Relaxed structures: TaGe2

The outermost plane of Ta on both faces of a (0001) film of TaGe2 was replaced by V, Nb or W. The film has 12 atoms in its cell. They relaxed, at the in-plane lattice that an earlier step gave it.

A (0001) film of TaGe2, about 9 Å thick, relaxed in PBEsol (GPAW):
12
Lattice="4.9439 0 0 -2.472 4.2816 0 0 0 19.7385" pbc="T T F"
Ge 3.582 0.877 6.321
Ge -1.211 3.545 6.327
Ta 1.104 2.149 6.63
Ge 1.299 0.675 8.721
Ge 1.362 3.607 8.714
Ta -1.087 2.167 8.774
Ge 0.029 1.299 11.025
Ge 2.537 2.819 11.018
Ta 0.052 4.14 10.965
Ta 1.163 2.25 13.108
Ge 3.504 0.741 13.418
Ge -1.204 3.558 13.411

A (0001) film of TaGe2, about 9 Å thick, with V for the outermost Ta, spin-polarized, relaxed in PBEsol (GPAW):
12
Lattice="4.9439 0 0 -2.472 4.2816 0 0 0 20.099" pbc="T T F"
Ge 3.67 0.809 6.574
Ge -1.196 3.476 6.576
V 1.236 2.14 6.853
Ge 1.197 0.69 8.863
Ge 1.277 3.592 8.862
Ta -1.235 2.141 9.006
Ta 0.001 4.281 11.093
Ge 0 1.38 11.237
Ge 2.473 2.9 11.236
V 1.237 2.141 13.246
Ge 3.606 0.699 13.525
Ge -1.136 3.579 13.523

A (0001) film of TaGe2, about 9 Å thick, with Nb for the outermost Ta, relaxed in PBEsol (GPAW):
12
Lattice="4.9439 0 0 -2.472 4.2816 0 0 0 20.099" pbc="T T F"
Ge 3.633 0.837 6.557
Ge -1.209 3.55 6.555
Nb 1.149 2.163 6.776
Ge 1.265 0.701 8.886
Ge 1.341 3.613 8.88
Ta -1.117 2.182 8.978
Ta 0.024 4.158 11.121
Ge 0.014 1.314 11.219
Ge 2.498 2.836 11.213
Nb 1.174 2.205 13.323
Ge 3.563 0.717 13.542
Ge -1.207 3.554 13.544

A (0001) film of TaGe2, about 9 Å thick, with W for the outermost Ta, relaxed in PBEsol (GPAW):
12
Lattice="4.9439 0 0 -2.472 4.2816 0 0 0 20.099" pbc="T T F"
Ge 3.707 0.761 6.492
Ge -1.141 3.424 6.517
W 1.359 2.118 6.901
Ge 1.108 0.644 8.894
Ge 1.187 3.609 8.888
Ta 3.566 2.105 8.961
Ta 2.432 0.141 11.138
Ge -0.059 1.449 11.211
Ge 2.468 3 11.205
W 1.317 2.046 13.198
Ge 3.666 0.691 13.607
Ge -1.064 3.558 13.582
